Relaxed structures: Ag2Cu

In Ag2Cu, every Ag atom was replaced by Zn or Au. Each began in the structure of Ag2Cu, and the atoms and the lattice relaxed within its symmetry.

Ag2Cu (P4/nmm), relaxed in PBEsol (our DFT code):
{"group": "P4/nmm", "origin": 2, "cell": {"a": 2.852, "c": 10.989}, "sites": [["Ag", "2c", 0.25, 0.25, 0.2209], ["Ag", "2c", 0.25, 0.25, 0.593], ["Cu", "2c", 0.25, 0.25, 0.9371]]}

Ag2Cu (P4/nmm), relaxed in OFR2 (VASP):
{"group": "P4/nmm", "origin": 2, "cell": {"a": 2.86, "c": 10.99}, "sites": [["Ag", "2c", 0.25, 0.25, 0.2204], ["Ag", "2c", 0.25, 0.25, 0.5931], ["Cu", "2c", 0.25, 0.25, 0.9375]]}

Ag2Cu (P4/nmm), relaxed in HSEsol (our DFT code):
{"group": "P4/nmm", "origin": 2, "cell": {"a": 2.835, "c": 11.273}, "sites": [["Ag", "2c", 0.25, 0.25, 0.222], ["Ag", "2c", 0.25, 0.25, 0.5926], ["Cu", "2c", 0.25, 0.25, 0.936]]}

Ag2Cu (P4/nmm), relaxed in HSE06 (our DFT code):
{"group": "P4/nmm", "origin": 2, "cell": {"a": 2.885, "c": 11.421}, "sites": [["Ag", "2c", 0.25, 0.25, 0.2214], ["Ag", "2c", 0.25, 0.25, 0.5929], ["Cu", "2c", 0.25, 0.25, 0.9365]]}

Ag2Cu (P4/nmm), relaxed in WC (SIESTA):
{"group": "P4/nmm", "origin": 2, "cell": {"a": 2.884, "c": 10.919}, "sites": [["Ag", "2c", 0.25, 0.25, 0.2199], ["Ag", "2c", 0.25, 0.25, 0.5934], ["Cu", "2c", 0.25, 0.25, 0.9381]]}

Zn2Cu (P4/nmm), relaxed in PBEsol (our DFT code):
{"group": "P4/nmm", "origin": 2, "cell": {"a": 2.765, "c": 10.146}, "sites": [["Cu", "2c", 0.25, 0.25, 0.9246], ["Zn", "2c", 0.25, 0.25, 0.2321], ["Zn", "2c", 0.25, 0.25, 0.5889]]}

Zn2Cu (P4/nmm), relaxed in OFR2 (VASP):
{"group": "P4/nmm", "origin": 2, "cell": {"a": 2.761, "c": 10.187}, "sites": [["Cu", "2c", 0.25, 0.25, 0.9247], ["Zn", "2c", 0.25, 0.25, 0.2322], ["Zn", "2c", 0.25, 0.25, 0.5888]]}

Zn2Cu (P4/nmm), relaxed in HSE06 (our DFT code):
{"group": "P4/nmm", "origin": 2, "cell": {"a": 2.861, "c": 10.11}, "sites": [["Cu", "2c", 0.25, 0.25, 0.9256], ["Zn", "2c", 0.25, 0.25, 0.2289], ["Zn", "2c", 0.25, 0.25, 0.5899]]}

Au2Cu (P4/nmm), relaxed in PBEsol (our DFT code):
{"group": "P4/nmm", "origin": 2, "cell": {"a": 2.895, "c": 10.835}, "sites": [["Au", "2c", 0.25, 0.25, 0.2166], ["Au", "2c", 0.25, 0.25, 0.5939], ["Cu", "2c", 0.25, 0.25, 0.9374]]}

Au2Cu (P4/nmm), relaxed in r2SCAN (our DFT code):
{"group": "P4/nmm", "origin": 2, "cell": {"a": 2.932, "c": 10.838}, "sites": [["Au", "2c", 0.25, 0.25, 0.2144], ["Au", "2c", 0.25, 0.25, 0.5945], ["Cu", "2c", 0.25, 0.25, 0.9383]]}

Au2Cu (P4/nmm), relaxed in OFR2 (VASP):
{"group": "P4/nmm", "origin": 2, "cell": {"a": 2.902, "c": 10.846}, "sites": [["Au", "2c", 0.25, 0.25, 0.2158], ["Au", "2c", 0.25, 0.25, 0.5941], ["Cu", "2c", 0.25, 0.25, 0.9377]]}

Au2Cu (P4/nmm), relaxed in HSEsol (our DFT code):
{"group": "P4/nmm", "origin": 2, "cell": {"a": 2.914, "c": 10.705}, "sites": [["Au", "2c", 0.25, 0.25, 0.2171], ["Au", "2c", 0.25, 0.25, 0.5937], ["Cu", "2c", 0.25, 0.25, 0.9369]]}

Au2Cu (P4/nmm), relaxed in HSE06 (our DFT code):
{"group": "P4/nmm", "origin": 2, "cell": {"a": 2.94, "c": 10.908}, "sites": [["Au", "2c", 0.25, 0.25, 0.2176], ["Au", "2c", 0.25, 0.25, 0.5935], ["Cu", "2c", 0.25, 0.25, 0.9362]]}

Au2Cu (P4/nmm), relaxed in WC (SIESTA):
{"group": "P4/nmm", "origin": 2, "cell": {"a": 2.937, "c": 10.751}, "sites": [["Au", "2c", 0.25, 0.25, 0.2153], ["Au", "2c", 0.25, 0.25, 0.5946], ["Cu", "2c", 0.25, 0.25, 0.9385]]}

Zn2Cu (P4/nmm), held on the lattice of Ag2Cu, relaxed in PBEsol (our DFT code):
{"group": "P4/nmm", "origin": 2, "cell": {"a": 2.852, "c": 10.988}, "sites": [["Cu", "2c", 0.25, 0.25, 0.9285], ["Zn", "2c", 0.25, 0.25, 0.2219], ["Zn", "2c", 0.25, 0.25, 0.5926]]}

Zn2Cu (P4/nmm), held on the lattice of Ag2Cu, relaxed in r2SCAN (our DFT code):
{"group": "P4/nmm", "origin": 2, "cell": {"a": 2.891, "c": 11.016}, "sites": [["Cu", "2c", 0.25, 0.25, 0.9294], ["Zn", "2c", 0.25, 0.25, 0.2196], ["Zn", "2c", 0.25, 0.25, 0.5928]]}

Zn2Cu (P4/nmm), held on the lattice of Ag2Cu, relaxed in OFR2 (VASP):
{"group": "P4/nmm", "origin": 2, "cell": {"a": 2.86, "c": 10.99}, "sites": [["Cu", "2c", 0.25, 0.25, 0.9286], ["Zn", "2c", 0.25, 0.25, 0.222], ["Zn", "2c", 0.25, 0.25, 0.5929]]}

Zn2Cu (P4/nmm), held on the lattice of Ag2Cu, relaxed in HSE06 (our DFT code):
{"group": "P4/nmm", "origin": 2, "cell": {"a": 2.886, "c": 11.411}, "sites": [["Cu", "2c", 0.25, 0.25, 0.9278], ["Zn", "2c", 0.25, 0.25, 0.2232], ["Zn", "2c", 0.25, 0.25, 0.5911]]}
